Relaxed structures: Ca2Sn3O8

In Ca2Sn3O8, one Sn atom in 6 (site 1 of 2) was replaced by Ga or Ta. All runs used one cell of 26 atoms, in which the atoms and the lattice relaxed.

Ca2Sn3O8 (C2/m), relaxed in r2SCAN:
{"group": "C2/m", "cell": {"a": 11.361, "b": 6.349, "c": 5.335, "beta": 110.59}, "sites": [["Ca", "4i", 0.2197, 0.5, 0.1547], ["O", "4i", 0.1013, 0, 0.4135], ["O", "4i", 0.108, 0.5, 0.4413], ["O", "8j", 0.1089, 0.2206, 0.8972], ["Sn", "2a", 0, 0, 0], ["Sn", "4h", 0, 0.2619, 0.5]]}

Ca2Sn3O8 (C2/m), relaxed in HSE06:
{"group": "C2/m", "cell": {"a": 11.36, "b": 6.34, "c": 5.331, "beta": 110.43}, "sites": [["Ca", "4i", 0.2193, 0.5, 0.1544], ["O", "4i", 0.1004, 0, 0.4122], ["O", "4i", 0.1069, 0.5, 0.4401], ["O", "8j", 0.1083, 0.2201, 0.8956], ["Sn", "2a", 0, 0, 0], ["Sn", "4h", 0, 0.2616, 0.5]]}

Ga substituting for Sn (site 1 of 2) in Ca2Sn3O8 (C2/m), 1 in 6, spin-polarized, relaxed in r2SCAN:
{"group": "C2/m", "cell": {"a": 11.371, "b": 6.297, "c": 10.548, "beta": 110.46}, "sites": [["Ca", "4i", 0.2199, 0.5, 0.5824], ["Ca", "4i", 0.2208, 0.5, 0.0729], ["Ga", "2a", 0, 0, 0], ["O", "4i", 0.1012, 0, 0.2026], ["O", "4i", 0.1017, 0, 0.708], ["O", "4i", 0.1076, 0.5, 0.7289], ["O", "4i", 0.1081, 0.5, 0.2146], ["O", "8j", 0.1075, 0.211, 0.9539], ["O", "8j", 0.109, 0.2227, 0.4479], ["Sn", "2c", 0, 0, 0.5], ["Sn", "8j", 0.0024, 0.2577, 0.2456]]}

Ga substituting for Sn (site 1 of 2) in Ca2Sn3O8 (C2/m), 1 in 6, spin-polarized, relaxed in PBEsol:
{"group": "C2/m", "cell": {"a": 11.306, "b": 6.307, "c": 10.547, "beta": 110.35}, "sites": [["Ca", "4i", 0.2196, 0.5, 0.581], ["Ca", "4i", 0.221, 0.5, 0.0715], ["Ga", "2a", 0, 0, 0], ["O", "4i", 0.1027, 0, 0.7084], ["O", "4i", 0.1033, 0, 0.2028], ["O", "4i", 0.1073, 0.5, 0.7262], ["O", "4i", 0.1105, 0.5, 0.2157], ["O", "8j", 0.1082, 0.2129, 0.9539], ["O", "8j", 0.1106, 0.2224, 0.4482], ["Sn", "2c", 0, 0, 0.5], ["Sn", "8j", 0.0027, 0.2576, 0.2451]]}

Ga substituting for Sn (site 1 of 2) in Ca2Sn3O8 (C2/m), 1 in 6, spin-polarized, relaxed in HSE06:
{"group": "C2/m", "cell": {"a": 11.389, "b": 6.272, "c": 10.57, "beta": 110.31}, "sites": [["Ca", "4i", 0.2195, 0.5, 0.5826], ["Ca", "4i", 0.2201, 0.5, 0.0758], ["Ga", "2a", 0, 0, 0], ["O", "4i", 0.1, 0, 0.2028], ["O", "4i", 0.1009, 0, 0.7073], ["O", "4i", 0.1062, 0.5, 0.2137], ["O", "4i", 0.1077, 0.5, 0.73], ["O", "8j", 0.1073, 0.2081, 0.953], ["O", "8j", 0.1083, 0.2227, 0.4476], ["Sn", "2c", 0, 0, 0.5], ["Sn", "8j", 0.0026, 0.2578, 0.2468]]}

Ta substituting for Sn (site 1 of 2) in Ca2Sn3O8 (C2/m), 1 in 6, relaxed in r2SCAN:
{"group": "C2/m", "cell": {"a": 11.328, "b": 6.44, "c": 10.65, "beta": 110.73}, "sites": [["Ca", "4i", 0.2192, 0.5, 0.0759], ["Ca", "4i", 0.2208, 0.5, 0.5778], ["O", "4i", 0.0991, 0, 0.2003], ["O", "4i", 0.1017, 0, 0.7098], ["O", "4i", 0.1047, 0.5, 0.2164], ["O", "4i", 0.1119, 0.5, 0.7251], ["O", "8j", 0.1075, 0.2137, 0.9548], ["O", "8j", 0.1098, 0.2194, 0.4496], ["Sn", "2c", 0, 0, 0.5], ["Sn", "8j", 0.001, 0.264, 0.7493], ["Ta", "2a", 0, 0, 0]]}

Ta substituting for Sn (site 1 of 2) in Ca2Sn3O8 (C2/m), 1 in 6, relaxed in PBEsol:
{"group": "C2/m", "cell": {"a": 11.285, "b": 6.444, "c": 10.637, "beta": 110.63}, "sites": [["Ca", "4i", 0.2195, 0.5, 0.0746], ["Ca", "4i", 0.2208, 0.5, 0.5772], ["O", "4i", 0.1004, 0, 0.1994], ["O", "4i", 0.1027, 0, 0.7108], ["O", "4i", 0.1054, 0.5, 0.215], ["O", "4i", 0.1128, 0.5, 0.7247], ["O", "8j", 0.1088, 0.2133, 0.9561], ["O", "8j", 0.1115, 0.2195, 0.4499], ["Sn", "2c", 0, 0, 0.5], ["Sn", "8j", 0.0009, 0.2643, 0.7496], ["Ta", "2a", 0, 0, 0]]}

Ta substituting for Sn (site 1 of 2) in Ca2Sn3O8 (C2/m), 1 in 6, relaxed in HSE06:
{"group": "C2/m", "cell": {"a": 11.332, "b": 6.43, "c": 10.65, "beta": 110.51}, "sites": [["Ca", "4i", 0.219, 0.5, 0.0765], ["Ca", "4i", 0.2203, 0.5, 0.5771], ["O", "4i", 0.0984, 0, 0.1994], ["O", "4i", 0.1006, 0, 0.7091], ["O", "4i", 0.1039, 0.5, 0.2164], ["O", "4i", 0.1102, 0.5, 0.7236], ["O", "8j", 0.1069, 0.2136, 0.9539], ["O", "8j", 0.1093, 0.2187, 0.4486], ["Sn", "2c", 0, 0, 0.5], ["Sn", "8j", 0.0008, 0.2638, 0.7492], ["Ta", "2a", 0, 0, 0]]}
